Relaxed structures: NiV2Se6

In NiV2Se6, one Se atom in 18 (site 2 of 3) was replaced by S or As. All runs used one cell of 27 atoms, in which the atoms and the lattice relaxed.

NiV2Se6 (C2/m), relaxed in HSE06+D3(BJ):
{"group": "C2/m", "cell": {"a": 11.81, "b": 3.163, "c": 9.717, "beta": 115.68}, "sites": [["Ni", "2a", 0, 0, 0], ["Se", "4i", 0.0017, 0, 0.2371], ["Se", "4i", 0.1614, 0.5, 0.5428], ["Se", "4i", 0.2139, 0, 0.1214], ["V", "4i", 0.1748, 0.5, 0.2874]]}

S substituting for Se (site 2 of 3) in NiV2Se6 (C2/m), 1 in 18, relaxed in r2SCAN+D3(BJ):
27
Lattice="6.1439 -4.8129 0.2125 6.1439 4.8129 0.2125 -4.8648 0 8.7135" pbc="T T T"
Ni 0.013 0 0.044
S 1.838 0 1.21
Se 8.123 -1.624 1.355
Se 8.123 1.624 1.355
Se -1.117 0 2.054
Se 5.061 -1.604 2.233
Se 5.061 1.604 2.233
V 0.742 -1.578 2.56
V 0.742 1.578 2.56
V 6.893 0 2.777
Se 1.907 -3.203 4.118
Se 1.922 0 4.124
Se 1.907 3.203 4.118
Se 5.529 -3.21 5.003
Se 5.534 0 5.009
Se 5.529 3.21 5.003
V 0.546 0 6.344
V 6.694 -1.608 6.567
V 6.694 1.608 6.567
Se 2.375 -1.603 6.888
Se 2.375 1.603 6.888
Se 8.518 0 7.14
Se -0.703 -1.599 7.767
Se -0.703 1.599 7.767
Se 5.468 0 8.001
Ni 1.281 -1.605 8.915
Ni 1.281 1.605 8.915

S substituting for Se (site 2 of 3) in NiV2Se6 (C2/m), 1 in 18, relaxed in rVV10:
27
Lattice="6.234 -4.8823 0.1868 6.234 4.8823 0.1868 -4.9789 0 8.8982" pbc="T T T"
Ni 0.015 0 0.046
S 1.868 0 1.236
Se 8.254 -1.649 1.351
Se 8.254 1.649 1.351
Se -1.152 0 2.089
Se 5.12 -1.627 2.241
Se 5.12 1.627 2.241
V 0.743 -1.598 2.597
V 0.743 1.598 2.597
V 6.985 0 2.789
Se 1.932 -3.249 4.192
Se 1.948 0 4.201
Se 1.932 3.249 4.192
Se 5.57 -3.256 5.06
Se 5.577 0 5.067
Se 5.57 3.256 5.06
V 0.522 0 6.464
V 6.76 -1.632 6.663
V 6.76 1.632 6.663
Se 2.384 -1.626 7.013
Se 2.384 1.626 7.013
Se 8.616 0 7.239
Se -0.769 -1.621 7.903
Se -0.769 1.621 7.903
Se 5.496 0 8.114
Ni 1.257 -1.623 9.073
Ni 1.257 1.623 9.073

S substituting for Se (site 2 of 3) in NiV2Se6 (C2/m), 1 in 18, relaxed in HSE06+D3(BJ):
27
Lattice="5.8831 -4.7306 0.2775 5.8831 4.7306 0.2775 -4.5597 0 8.5245" pbc="T T T"
Ni 0.017 0 0.042
S 1.84 0 1.202
Se 7.849 -1.594 1.412
Se 7.849 1.594 1.412
Se -1.093 0 2.051
Se 4.818 -1.578 2.297
Se 4.818 1.578 2.297
V 0.747 -1.553 2.53
V 0.747 1.553 2.53
V 6.633 0 2.813
Se 1.905 -3.149 4.069
Se 1.921 0 4.073
Se 1.905 3.149 4.069
Se 5.312 -3.155 4.993
Se 5.314 0 5
Se 5.312 3.155 4.993
V 0.587 0 6.249
V 6.472 -1.582 6.538
Se -3.484 0 6.524
V 6.472 1.582 6.538
Se 2.401 -1.575 6.766
Se 2.401 1.575 6.766
Se -0.649 -1.569 7.651
Se -0.649 1.569 7.651
Se 5.265 0 7.953
Ni 1.324 -1.576 8.791
Ni 1.324 1.576 8.791

As substituting for Se (site 2 of 3) in NiV2Se6 (C2/m), 1 in 18, relaxed in r2SCAN+D3(BJ):
27
Lattice="6.1685 -4.7898 0.1998 6.1685 4.7898 0.1998 -4.9043 0 8.7392" pbc="T T T"
Ni 6.171 -1.6 0.2
Ni 6.171 1.6 0.2
Ni 12.324 0 0.418
As 2.012 0 1.131
Se 8.158 -1.619 1.342
Se 8.158 1.619 1.342
Se -1.09 0 2.037
Se 5.07 -1.586 2.225
Se 5.07 1.586 2.225
V 0.729 -1.596 2.582
V 0.729 1.596 2.582
V 6.909 0 2.768
Se 1.899 -3.201 4.145
Se 1.926 0 4.07
Se 1.899 3.201 4.145
Se 5.528 -3.195 5.012
Se 5.545 0 4.998
Se 5.528 3.195 5.012
V 0.518 0 6.36
V 6.692 -1.592 6.569
V 6.692 1.592 6.569
Se 2.353 -1.595 6.903
Se 2.353 1.595 6.903
Se 8.537 0 7.156
Se -0.716 -1.588 7.802
Se -0.716 1.588 7.802
Se 5.419 0 7.967

As substituting for Se (site 2 of 3) in NiV2Se6 (C2/m), 1 in 18, relaxed in rVV10:
27
Lattice="6.2866 -4.8638 0.147 6.2866 4.8638 0.147 -5.0792 0 8.9329" pbc="T T T"
Ni 0.002 0 0.05
As 2.093 0 1.161
Se 8.315 -1.645 1.306
Se 8.315 1.645 1.306
Se -1.138 0 2.084
Se 5.144 -1.609 2.197
Se 5.144 1.609 2.197
V 0.71 -1.629 2.608
V 0.71 1.629 2.608
V 7.012 0 2.744
Se 1.958 0 4.086
Se 1.902 -3.254 4.216
Se 1.902 3.254 4.216
Se 5.58 -3.245 5.026
Se 5.589 0 5.03
Se 5.58 3.245 5.026
V 0.457 0 6.469
V 6.764 -1.617 6.632
V 6.764 1.617 6.632
Se -3.933 0 6.94
Se 2.332 -1.614 7.005
Se 2.332 1.614 7.005
Se -0.818 -1.617 7.92
Se -0.818 1.617 7.92
Se 5.453 0 8.05
Ni 1.208 -1.635 9.076
Ni 1.208 1.635 9.076

As substituting for Se (site 2 of 3) in NiV2Se6 (C2/m), 1 in 18, relaxed in HSE06+D3(BJ):
27
Lattice="5.8965 -4.69 0.2806 5.8965 4.69 0.2806 -4.5676 0 8.5557" pbc="T T T"
Ni 5.9 -1.565 0.282
Ni 5.9 1.565 0.282
Ni 11.776 0 0.563
As 1.99 0 1.123
Se 7.875 -1.582 1.418
Se 7.875 1.582 1.418
Se -1.063 0 2.025
Se 4.82 -1.552 2.307
Se 4.82 1.552 2.307
V 0.745 -1.562 2.567
V 0.745 1.562 2.567
V 6.648 0 2.827
Se 1.919 -3.135 4.105
Se 1.932 0 4.059
Se 1.919 3.135 4.105
Se 5.3 -3.129 5.033
Se 5.321 0 5.011
Se 5.3 3.129 5.033
V 0.576 0 6.278
V 6.474 -1.56 6.564
Se -3.487 0 6.557
V 6.474 1.56 6.564
Se 2.399 -1.566 6.804
Se 2.399 1.566 6.804
Se -0.64 -1.552 7.71
Se -0.64 1.552 7.71
Se 5.22 0 7.946
